Relaxed structures: LaRuIn5

In LaRuIn5, every La atom was replaced by Y or Lu. Each began in the structure of LaRuIn5, and the atoms and the lattice relaxed within its symmetry.

LaRuIn5 (P4/mmm), relaxed in WC (Quantum ESPRESSO):
{"group": "P4/mmm", "cell": {"a": 4.66, "c": 7.603}, "sites": [["In", "1c", 0.5, 0.5, 0], ["In", "4i", 0, 0.5, 0.3081], ["La", "1a", 0, 0, 0], ["Ru", "1b", 0, 0, 0.5]]}

LaRuIn5 (P4/mmm), relaxed in MS1 (VASP):
{"group": "P4/mmm", "cell": {"a": 4.686, "c": 7.616}, "sites": [["In", "1c", 0.5, 0.5, 0], ["In", "4i", 0, 0.5, 0.3089], ["La", "1a", 0, 0, 0], ["Ru", "1b", 0, 0, 0.5]]}

LaRuIn5 (P4/mmm), relaxed in SCAN (VASP):
{"group": "P4/mmm", "cell": {"a": 4.674, "c": 7.655}, "sites": [["In", "1c", 0.5, 0.5, 0], ["In", "4i", 0, 0.5, 0.3109], ["La", "1a", 0, 0, 0], ["Ru", "1b", 0, 0, 0.5]]}

LaRuIn5 (P4/mmm), relaxed in HSE06 (our DFT code):
{"group": "P4/mmm", "cell": {"a": 4.68, "c": 7.697}, "sites": [["In", "1c", 0.5, 0.5, 0], ["In", "4i", 0, 0.5, 0.3107], ["La", "1a", 0, 0, 0], ["Ru", "1b", 0, 0, 0.5]]}

LaRuIn5 (P4/mmm), relaxed in HISS+SOC (our DFT code):
{"group": "P4/mmm", "cell": {"a": 4.664, "c": 7.669}, "sites": [["In", "1c", 0.5, 0.5, 0], ["In", "4i", 0, 0.5, 0.311], ["La", "1a", 0, 0, 0], ["Ru", "1b", 0, 0, 0.5]]}

YRuIn5 (P4/mmm), relaxed in WC (Quantum ESPRESSO):
{"group": "P4/mmm", "cell": {"a": 4.581, "c": 7.448}, "sites": [["In", "1c", 0.5, 0.5, 0], ["In", "4i", 0, 0.5, 0.302], ["Ru", "1b", 0, 0, 0.5], ["Y", "1a", 0, 0, 0]]}

YRuIn5 (P4/mmm), relaxed in MS1 (VASP):
{"group": "P4/mmm", "cell": {"a": 4.605, "c": 7.495}, "sites": [["In", "1c", 0.5, 0.5, 0], ["In", "4i", 0, 0.5, 0.3032], ["Ru", "1b", 0, 0, 0.5], ["Y", "1a", 0, 0, 0]]}

YRuIn5 (P4/mmm), relaxed in SCAN (VASP):
{"group": "P4/mmm", "cell": {"a": 4.592, "c": 7.464}, "sites": [["In", "1c", 0.5, 0.5, 0], ["In", "4i", 0, 0.5, 0.3033], ["Ru", "1b", 0, 0, 0.5], ["Y", "1a", 0, 0, 0]]}

YRuIn5 (P4/mmm), relaxed in HSE06 (our DFT code):
{"group": "P4/mmm", "cell": {"a": 4.605, "c": 7.526}, "sites": [["In", "1c", 0.5, 0.5, 0], ["In", "4i", 0, 0.5, 0.3047], ["Ru", "1b", 0, 0, 0.5], ["Y", "1a", 0, 0, 0]]}

YRuIn5 (P4/mmm), relaxed in HISS+SOC (our DFT code):
{"group": "P4/mmm", "cell": {"a": 4.587, "c": 7.495}, "sites": [["In", "1c", 0.5, 0.5, 0], ["In", "4i", 0, 0.5, 0.3048], ["Ru", "1b", 0, 0, 0.5], ["Y", "1a", 0, 0, 0]]}

LuRuIn5 (P4/mmm), relaxed in PBEsol (our DFT code):
{"group": "P4/mmm", "cell": {"a": 4.559, "c": 7.367}, "sites": [["In", "1c", 0.5, 0.5, 0], ["In", "4i", 0, 0.5, 0.2992], ["Lu", "1a", 0, 0, 0], ["Ru", "1b", 0, 0, 0.5]]}

LuRuIn5 (P4/mmm), relaxed in MS1 (VASP):
{"group": "P4/mmm", "cell": {"a": 4.576, "c": 7.406}, "sites": [["In", "1c", 0.5, 0.5, 0], ["In", "4i", 0, 0.5, 0.2993], ["Lu", "1a", 0, 0, 0], ["Ru", "1b", 0, 0, 0.5]]}

LuRuIn5 (P4/mmm), relaxed in SCAN (VASP):
{"group": "P4/mmm", "cell": {"a": 4.57, "c": 7.382}, "sites": [["In", "1c", 0.5, 0.5, 0], ["In", "4i", 0, 0.5, 0.3007], ["Lu", "1a", 0, 0, 0], ["Ru", "1b", 0, 0, 0.5]]}

LuRuIn5 (P4/mmm), relaxed in HSE06 (our DFT code):
{"group": "P4/mmm", "cell": {"a": 4.591, "c": 7.465}, "sites": [["In", "1c", 0.5, 0.5, 0], ["In", "4i", 0, 0.5, 0.3028], ["Lu", "1a", 0, 0, 0], ["Ru", "1b", 0, 0, 0.5]]}

LuRuIn5 (P4/mmm), relaxed in HISS+SOC (our DFT code):
{"group": "P4/mmm", "cell": {"a": 4.57, "c": 7.422}, "sites": [["In", "1c", 0.5, 0.5, 0], ["In", "4i", 0, 0.5, 0.3025], ["Lu", "1a", 0, 0, 0], ["Ru", "1b", 0, 0, 0.5]]}

LuRuIn5 (P4/mmm), relaxed in WC (SIESTA):
{"group": "P4/mmm", "cell": {"a": 4.58, "c": 7.385}, "sites": [["In", "1c", 0.5, 0.5, 0], ["In", "4i", 0, 0.5, 0.2983], ["Lu", "1a", 0, 0, 0], ["Ru", "1b", 0, 0, 0.5]]}

LuRuIn5 (P4/mmm), held on the lattice of LaRuIn5, relaxed in r2SCAN (our DFT code):
{"group": "P4/mmm", "cell": {"a": 4.7, "c": 7.68}, "sites": [["In", "1c", 0.5, 0.5, 0], ["In", "4i", 0, 0.5, 0.3044], ["Lu", "1a", 0, 0, 0], ["Ru", "1b", 0, 0, 0.5]]}

LuRuIn5 (P4/mmm), held on the lattice of LaRuIn5, relaxed in PBEsol (our DFT code):
{"group": "P4/mmm", "cell": {"a": 4.658, "c": 7.592}, "sites": [["In", "1c", 0.5, 0.5, 0], ["In", "4i", 0, 0.5, 0.3028], ["Lu", "1a", 0, 0, 0], ["Ru", "1b", 0, 0, 0.5]]}

LuRuIn5 (P4/mmm), held on the lattice of LaRuIn5, relaxed in MS1 (VASP):
{"group": "P4/mmm", "cell": {"a": 4.686, "c": 7.617}, "sites": [["In", "1c", 0.5, 0.5, 0], ["In", "4i", 0, 0.5, 0.3036], ["Lu", "1a", 0, 0, 0], ["Ru", "1b", 0, 0, 0.5]]}

LuRuIn5 (P4/mmm), held on the lattice of LaRuIn5, relaxed in SCAN (VASP):
{"group": "P4/mmm", "cell": {"a": 4.674, "c": 7.656}, "sites": [["In", "1c", 0.5, 0.5, 0], ["In", "4i", 0, 0.5, 0.3046], ["Lu", "1a", 0, 0, 0], ["Ru", "1b", 0, 0, 0.5]]}

LuRuIn5 (P4/mmm), held on the lattice of LaRuIn5, relaxed in HSE06 (our DFT code):
{"group": "P4/mmm", "cell": {"a": 4.68, "c": 7.694}, "sites": [["In", "1c", 0.5, 0.5, 0], ["In", "4i", 0, 0.5, 0.3066], ["Lu", "1a", 0, 0, 0], ["Ru", "1b", 0, 0, 0.5]]}

LuRuIn5 (P4/mmm), held on the lattice of LaRuIn5, relaxed in HISS+SOC (our DFT code):
{"group": "P4/mmm", "cell": {"a": 4.664, "c": 7.669}, "sites": [["In", "1c", 0.5, 0.5, 0], ["In", "4i", 0, 0.5, 0.3064], ["Lu", "1a", 0, 0, 0], ["Ru", "1b", 0, 0, 0.5]]}

LuRuIn5 (P4/mmm), held on the lattice of LaRuIn5, relaxed in WC (SIESTA):
{"group": "P4/mmm", "cell": {"a": 4.676, "c": 7.621}, "sites": [["In", "1c", 0.5, 0.5, 0], ["In", "4i", 0, 0.5, 0.3017], ["Lu", "1a", 0, 0, 0], ["Ru", "1b", 0, 0, 0.5]]}
